Relaxed structures: ScAlN2

In ScAlN2, every Al atom was replaced by Ga, Y or In. Each began in the structure of ScAlN2, and the atoms and the lattice relaxed within its symmetry.

ScAlN2 (P-3m1), relaxed in r2SCAN (VASP):
{"group": "P-3m1", "cell": {"a": 3.029, "c": 14.869}, "sites": [["Al", "1b", 0, 0, 0.5], ["Al", "2d", "1/3", "2/3", 0.6556], ["N", "2c", 0, 0, 0.269], ["N", "2d", "1/3", "2/3", 0.4224], ["N", "2d", "1/3", "2/3", 0.9105], ["Sc", "1a", 0, 0, 0], ["Sc", "2d", "1/3", "2/3", 0.1791]]}

ScInN2 (P-3m1), relaxed in r2SCAN (VASP):
{"group": "P-3m1", "cell": {"a": 3.249, "c": 15.839}, "sites": [["In", "1b", 0, 0, 0.5], ["In", "2d", "1/3", "2/3", 0.6715], ["N", "2c", 0, 0, 0.2423], ["N", "2d", "1/3", "2/3", 0.4142], ["N", "2d", "1/3", "2/3", 0.9184], ["Sc", "1a", 0, 0, 0], ["Sc", "2d", "1/3", "2/3", 0.1635]]}

ScGaN2 (P-3m1), held on the lattice of ScAlN2, relaxed in r2SCAN (VASP):
{"group": "P-3m1", "cell": {"a": 3.03, "c": 14.87}, "sites": [["Ga", "1b", 0, 0, 0.5], ["Ga", "2d", "1/3", "2/3", 0.6601], ["N", "2c", 0, 0, 0.2619], ["N", "2d", "1/3", "2/3", 0.4201], ["N", "2d", "1/3", "2/3", 0.9123], ["Sc", "1a", 0, 0, 0], ["Sc", "2d", "1/3", "2/3", 0.1755]]}
